Relaxed structures: MgNbPt2

In MgNbPt2, every Pt atom was replaced by Co or Ni. Each began in the structure of MgNbPt2, and the atoms and the lattice relaxed within its symmetry.

MgNbPt2 (P4/mmm), relaxed in AM05 (VASP):
{"group": "P4/mmm", "cell": {"a": 2.858, "c": 7.647}, "sites": [["Mg", "1a", 0, 0, 0], ["Nb", "1b", 0, 0, 0.5], ["Pt", "2h", 0.5, 0.5, 0.2465]]}

MgNbPt2 (P4/mmm), relaxed in r2SCAN-L (VASP):
{"group": "P4/mmm", "cell": {"a": 2.895, "c": 7.646}, "sites": [["Mg", "1a", 0, 0, 0], ["Nb", "1b", 0, 0, 0.5], ["Pt", "2h", 0.5, 0.5, 0.2439]]}

MgNbPt2 (P4/mmm), relaxed in HSE06 (our DFT code):
{"group": "P4/mmm", "cell": {"a": 2.866, "c": 7.656}, "sites": [["Mg", "1a", 0, 0, 0], ["Nb", "1b", 0, 0, 0.5], ["Pt", "2h", 0.5, 0.5, 0.2469]]}

MgNbPt2 (P4/mmm), relaxed in HSEsol (our DFT code):
{"group": "P4/mmm", "cell": {"a": 2.845, "c": 7.61}, "sites": [["Mg", "1a", 0, 0, 0], ["Nb", "1b", 0, 0, 0.5], ["Pt", "2h", 0.5, 0.5, 0.2469]]}

MgNbPt2 (P4/mmm), relaxed in LDA (SIESTA):
{"group": "P4/mmm", "cell": {"a": 2.849, "c": 7.513}, "sites": [["Mg", "1a", 0, 0, 0], ["Nb", "1b", 0, 0, 0.5], ["Pt", "2h", 0.5, 0.5, 0.2446]]}

MgNbCo2 (P4/mmm), spin-polarized, relaxed in AM05 (VASP):
{"group": "P4/mmm", "cell": {"a": 3.031, "c": 6.074}, "sites": [["Co", "2h", 0.5, 0.5, 0.2758], ["Mg", "1a", 0, 0, 0], ["Nb", "1b", 0, 0, 0.5]]}

MgNbCo2 (P4/mmm), spin-polarized, relaxed in r2SCAN-L (VASP):
{"group": "P4/mmm", "cell": {"a": 3.059, "c": 6.134}, "sites": [["Co", "2h", 0.5, 0.5, 0.2733], ["Mg", "1a", 0, 0, 0], ["Nb", "1b", 0, 0, 0.5]]}

MgNbCo2 (P4/mmm), spin-polarized, relaxed in HSEsol (our DFT code):
{"group": "P4/mmm", "cell": {"a": 3.056, "c": 6.291}, "sites": [["Co", "2h", 0.5, 0.5, 0.2755], ["Mg", "1a", 0, 0, 0], ["Nb", "1b", 0, 0, 0.5]]}

MgNbNi2 (P4/mmm), relaxed in PBEsol (our DFT code):
{"group": "P4/mmm", "cell": {"a": 2.799, "c": 7.0}, "sites": [["Mg", "1a", 0, 0, 0], ["Nb", "1b", 0, 0, 0.5], ["Ni", "2h", 0.5, 0.5, 0.2499]]}

MgNbNi2 (P4/mmm), relaxed in AM05 (VASP):
{"group": "P4/mmm", "cell": {"a": 2.809, "c": 6.992}, "sites": [["Mg", "1a", 0, 0, 0], ["Nb", "1b", 0, 0, 0.5], ["Ni", "2h", 0.5, 0.5, 0.2496]]}

MgNbNi2 (P4/mmm), relaxed in r2SCAN-L (VASP):
{"group": "P4/mmm", "cell": {"a": 2.824, "c": 6.999}, "sites": [["Mg", "1a", 0, 0, 0], ["Nb", "1b", 0, 0, 0.5], ["Ni", "2h", 0.5, 0.5, 0.2462]]}

MgNbNi2 (P4/mmm), relaxed in HSE06 (our DFT code):
{"group": "P4/mmm", "cell": {"a": 2.79, "c": 7.053}, "sites": [["Mg", "1a", 0, 0, 0], ["Nb", "1b", 0, 0, 0.5], ["Ni", "2h", 0.5, 0.5, 0.2454]]}

MgNbNi2 (P4/mmm), relaxed in HSEsol (our DFT code):
{"group": "P4/mmm", "cell": {"a": 2.766, "c": 6.992}, "sites": [["Mg", "1a", 0, 0, 0], ["Nb", "1b", 0, 0, 0.5], ["Ni", "2h", 0.5, 0.5, 0.2452]]}

MgNbNi2 (P4/mmm), relaxed in LDA (SIESTA):
{"group": "P4/mmm", "cell": {"a": 2.771, "c": 6.854}, "sites": [["Mg", "1a", 0, 0, 0], ["Nb", "1b", 0, 0, 0.5], ["Ni", "2h", 0.5, 0.5, 0.2469]]}

MgNbCo2 (P4/mmm), held on the lattice of MgNbPt2, relaxed in r2SCAN (our DFT code):
{"group": "P4/mmm", "cell": {"a": 2.877, "c": 7.639}, "sites": [["Co", "2h", 0.5, 0.5, 0.2904], ["Mg", "1a", 0, 0, 0], ["Nb", "1b", 0, 0, 0.5]]}

MgNbCo2 (P4/mmm), held on the lattice of MgNbPt2, relaxed in PBEsol (our DFT code):
{"group": "P4/mmm", "cell": {"a": 2.859, "c": 7.644}, "sites": [["Co", "2h", 0.5, 0.5, 0.2879], ["Mg", "1a", 0, 0, 0], ["Nb", "1b", 0, 0, 0.5]]}

MgNbCo2 (P4/mmm), held on the lattice of MgNbPt2, relaxed in AM05 (VASP):
{"group": "P4/mmm", "cell": {"a": 2.858, "c": 7.643}, "sites": [["Co", "2h", 0.5, 0.5, 0.2858], ["Mg", "1a", 0, 0, 0], ["Nb", "1b", 0, 0, 0.5]]}

MgNbCo2 (P4/mmm), held on the lattice of MgNbPt2, relaxed in r2SCAN-L (VASP):
{"group": "P4/mmm", "cell": {"a": 2.895, "c": 7.647}, "sites": [["Co", "2h", 0.5, 0.5, 0.2877], ["Mg", "1a", 0, 0, 0], ["Nb", "1b", 0, 0, 0.5]]}

MgNbCo2 (P4/mmm), held on the lattice of MgNbPt2, relaxed in HSE06 (our DFT code):
{"group": "P4/mmm", "cell": {"a": 2.867, "c": 7.653}, "sites": [["Co", "2h", 0.5, 0.5, 0.2997], ["Mg", "1a", 0, 0, 0], ["Nb", "1b", 0, 0, 0.5]]}

MgNbCo2 (P4/mmm), held on the lattice of MgNbPt2, relaxed in HSEsol (our DFT code):
{"group": "P4/mmm", "cell": {"a": 2.845, "c": 7.611}, "sites": [["Co", "2h", 0.5, 0.5, 0.3007], ["Mg", "1a", 0, 0, 0], ["Nb", "1b", 0, 0, 0.5]]}
